Crystal record: Sc4ZrTaCo6 (I4/mmm)

Sc4ZrTaCo6 was derived from Sc2ZrCo3 (P4/mmm) by replacing 50% of the Zr by Ta in an ordered pattern.

Our DFT code relaxed the cell in r2SCAN, with our DFT code's soft PAW datasets, plane waves to 500 eV, Gaussian smearing of 0.1 eV. A copy was also relaxed with the hybrid HSE06 (our DFT code) and PBEsol (our DFT code).

Computing times, on virtual CPUs of a shared AMD EPYC server
Method | k-points | One run
r2SCAN (our DFT code) | 7×7×7 | 91 s on 2 CPUs
PBEsol (our DFT code) | 7×7×7 | 1.9 min on 1 CPU
r2SCAN+rVV10 (our DFT code) | 7×7×7 | 53 s on 2 CPUs
HSE06 (our DFT code) | 7×7×7 | 96 s on 16 CPUs
PBEsol+DMFT (w2dynamics) | 8×8×8 | not given
One run is the wall time to compute the 12-atom cell from scratch, at fixed geometry with those k-points, plus any analysis of its bands, orbitals and charges, which differs between methods. DMFT's k-points and times are for primitive cells, which can have fewer atoms, and one run covers its bands and all the iterations of its loop.

r2SCAN tends to overstate a metal's moments. HSE06 tends to make a metal's bands too wide and its moments too large, so a GGA is often nearer to measurement. The spins were started parallel, and another order may lie lower.

{"space_group": "I4/mmm (No. 139)", "abc_angstrom": [4.439, 4.439, 18.958], "angles": [90, 90, 90], "sites": [["Sc", "4e", 0, 0, 0.1669], ["Sc", "4e", 0, 0, 0.3316], ["Co", "4d", 0, 0.5, 0.25], ["Co", "8g", 0, 0.5, 0.0769], ["Ta", "2a", 0, 0, 0], ["Zr", "2b", 0, 0, 0.5]]}

Formation energy (eV/atom): r2SCAN gives −0.334, HSE06 gives −0.482, PBEsol gives −0.328
Spin moment per atom (μB): r2SCAN gives 0.29, HSE06 gives 0.28, PBEsol gives 0.21
Volume per atom (Å³): r2SCAN gives 15.56, HSE06 gives 16.21, PBEsol gives 14.76
Bulk modulus (GPa): r2SCAN gives 123, PBEsol gives 137

It has no band gap in r2SCAN. It has none in HSE06 either. r2SCAN-L in the program VASP has no result, as it failed a test of convergence. Dynamical mean-field theory (PBEsol+DMFT in w2dynamics; U = 7.3 eV and J = 0.88 eV on Co d) describes the paramagnet at 600 K. Such results depend on U and J. The paramagnet is a Fermi liquid. It has a mass enhancement of 1.7 and no large unscreened d moment.

At 0 K, the machine-learned potential MACE-MPA-0 finds no imaginary vibration in a supercell of 48 atoms. Its r2SCAN energy of mixing from Sc2ZrCo3 and Sc2TaCo3 in the P4/mmm structure is +5 meV/atom.